Relaxed structures: InSb

In InSb, one In atom in 18 was replaced by Si or Ge. All runs used one cell of 36 atoms, in which the atoms and the lattice relaxed.

Si substituting for In in InSb (P3m1), 1 in 18, relaxed in PBEsol (VASP):
{"group": "R3m", "cell": {"a": 13.811, "c": 22.485}, "sites": [["In", "3a", 0, 0, 0.1109], ["In", "3a", 0, 0, 0.4441], ["In", "9b", 0.1098, 0.2195, 0.942], ["In", "9b", 0.1107, 0.2215, 0.2769], ["In", "9b", 0.111, 0.2219, 0.6152], ["In", "18c", 0.0011, 0.3362, 0.1109], ["Sb", "3a", 0, 0, 0.3189], ["Sb", "3a", 0, 0, 0.6616], ["Sb", "3a", 0, 0, 0.9857], ["Sb", "9b", 0.1057, 0.2115, 0.815], ["Sb", "9b", 0.1099, 0.2198, 0.4887], ["Sb", "9b", 0.111, 0.2221, 0.1516], ["Sb", "18c", 0.0023, 0.3341, 0.985], ["Si", "3a", 0, 0, 0.7795]]}

Ge substituting for In in InSb (P3m1), 1 in 18, spin-polarized, relaxed in PBEsol (VASP):
{"group": "R3m", "cell": {"a": 13.822, "c": 22.534}, "sites": [["Ge", "3a", 0, 0, 0.7791], ["In", "3a", 0, 0, 0.1106], ["In", "3a", 0, 0, 0.4443], ["In", "9b", 0.1103, 0.2207, 0.9429], ["In", "9b", 0.1108, 0.2215, 0.2772], ["In", "9b", 0.111, 0.2221, 0.6139], ["In", "18c", 0.001, 0.3323, 0.4441], ["Sb", "3a", 0, 0, 0.3192], ["Sb", "3a", 0, 0, 0.6579], ["Sb", "3a", 0, 0, 0.9854], ["Sb", "9b", 0.1084, 0.2168, 0.8165], ["Sb", "9b", 0.1103, 0.2207, 0.4878], ["Sb", "9b", 0.1109, 0.2218, 0.152], ["Sb", "18c", 0.0016, 0.334, 0.9853]]}
